Relaxed structures: AgFeO2

In AgFeO2, every Fe atom was replaced by Sc, Mn, Ni or La. Each began in the structure of AgFeO2, and the atoms and the lattice relaxed within its symmetry.

AgMnO2 (R-3m), spin-polarized, unstable to distortion according to a learned potential, relaxed in PBEsol (VASP):
{"group": "R-3m", "cell": {"a": 2.829, "c": 19.398}, "sites": [["Ag", "3a", 0, 0, 0], ["Mn", "3b", 0, 0, 0.5], ["O", "6c", 0, 0, 0.1139]]}

AgNiO2 (R-3m), spin-polarized, relaxed in PBEsol (VASP):
{"group": "R-3m", "cell": {"a": 2.904, "c": 18.244}, "sites": [["Ag", "3a", 0, 0, 0], ["Ni", "3b", 0, 0, 0.5], ["O", "6c", 0, 0, 0.1139]]}

AgScO2 (R-3m), held on the lattice of AgFeO2, relaxed in PBEsol (VASP):
{"group": "R-3m", "cell": {"a": 2.82, "c": 18.835}, "sites": [["Ag", "3a", 0, 0, 0], ["O", "6c", 0, 0, 0.1057], ["Sc", "3b", 0, 0, 0.5]]}
